Relaxed structures: SnGe

Films of SnGe with (0001) faces were cut to different thicknesses. Hydrogen caps every broken bond. Indices refer to the conventional cell of the ordered crystal (R-3m). On the cubic axes of the simpler crystal in which Ge and Sn aren't told apart, (0001) is of the type {111}. The in-plane lattice was held at the bulk's, and all atoms relaxed.

SnGe (R-3m), relaxed in PBEsol (GPAW):
{"group": "R-3m", "cell": {"a": 4.321, "c": 21.174}, "sites": [["Ge", "6c", 0, 0, 0.4418], ["Sn", "6c", 0, 0, 0.0668]]}

The (0001) surface of SnGe (R-3m), 7.1 Å film, hydrogen-capped, relaxed in PBEsol (GPAW):
6
Lattice="4.321 0 0 -2.1605 3.7421 0 0 0 20.7297" pbc="T T F"
H 0 0 6.57
Sn 0 0 8.302
Ge 2.161 1.247 9.141
Ge 2.161 1.247 11.589
Sn 0 2.495 12.428
H 0 2.495 14.16

The (0001) surface of SnGe (R-3m), 14.1 Å film, hydrogen-capped, relaxed in PBEsol (GPAW):
10
Lattice="4.321 0 0 -2.1605 3.7421 0 0 0 27.7911" pbc="T T F"
H 0 0 6.574
Sn 0 0 8.308
Ge 2.161 1.247 9.149
Ge 2.161 1.247 11.604
Sn 0 2.495 12.485
Sn 0 2.495 15.306
Ge 0 0 16.187
Ge 0 0 18.642
Sn 2.161 1.247 19.483
H 2.161 1.247 21.217

The (0001) surface of SnGe (R-3m), 21.2 Å film, hydrogen-capped, relaxed in PBEsol (GPAW):
14
Lattice="4.321 0 0 -2.1605 3.7421 0 0 0 34.8526" pbc="T T F"
H 0 0 6.573
Sn 0 0 8.307
Ge 2.161 1.247 9.149
Ge 2.161 1.247 11.605
Sn 0 2.495 12.486
Sn 0 2.495 15.31
Ge 0 0 16.195
Ge 0 0 18.658
Sn 2.161 1.247 19.542
Sn 2.161 1.247 22.367
Ge 0 2.495 23.248
Ge 0 2.495 25.704
Sn 0 0 26.545
H 0 0 28.279
